Relaxed structures: In2S3

In In2S3, one S atom in 18 was replaced by O or P. All runs used one cell of 30 atoms, in which the atoms and the lattice relaxed.

O substituting for S in In2S3 (R-3c), 1 in 18, relaxed in PBE (VASP):
{"group": "C2", "cell": {"a": 11.445, "b": 6.604, "c": 17.721, "beta": 91.03}, "sites": [["In", "4c", 0.003, 0.6635, 0.6065], ["In", "4c", 0.0124, 0.6583, 0.9008], ["In", "4c", 0.1419, 0.1973, 0.0516], ["In", "4c", 0.1613, 0.1611, 0.2664], ["In", "4c", 0.1685, 0.1629, 0.5629], ["In", "4c", 0.1702, 0.169, 0.775], ["O", "2a", 0, 0.378, 0], ["S", "2b", 0, 0.9602, 0.5], ["S", "4c", 0.0093, 0.0195, 0.16], ["S", "4c", 0.02, 0.311, 0.668], ["S", "4c", 0.1492, 0.5143, 0.5001], ["S", "4c", 0.1538, 0.8197, 0.0023], ["S", "4c", 0.1569, 0.4655, 0.1618], ["S", "4c", 0.171, 0.8657, 0.6704], ["S", "4c", 0.1798, 0.8113, 0.3303], ["S", "4c", 0.1939, 0.5119, 0.84]]}

P substituting for S in In2S3 (R-3c), 1 in 18, spin-polarized, relaxed in PBE (VASP):
{"group": "C2", "cell": {"a": 11.592, "b": 6.64, "c": 17.97, "beta": 90.05}, "sites": [["In", "4c", 0.0002, 0.6659, 0.3952], ["In", "4c", 0.0004, 0.6678, 0.8927], ["In", "4c", 0.1658, 0.1662, 0.272], ["In", "4c", 0.1667, 0.1716, 0.0611], ["In", "4c", 0.1672, 0.1653, 0.7698], ["In", "4c", 0.1672, 0.1645, 0.561], ["P", "2a", 0, 0.3779, 0], ["S", "2b", 0, 0.9634, 0.5], ["S", "4c", 0.0161, 0.0179, 0.1675], ["S", "4c", 0.0182, 0.3142, 0.6662], ["S", "4c", 0.1479, 0.8163, 0.9998], ["S", "4c", 0.1486, 0.5161, 0.4999], ["S", "4c", 0.1671, 0.8664, 0.6656], ["S", "4c", 0.1672, 0.4654, 0.1691], ["S", "4c", 0.1842, 0.8158, 0.3345], ["S", "4c", 0.1867, 0.516, 0.8335]]}
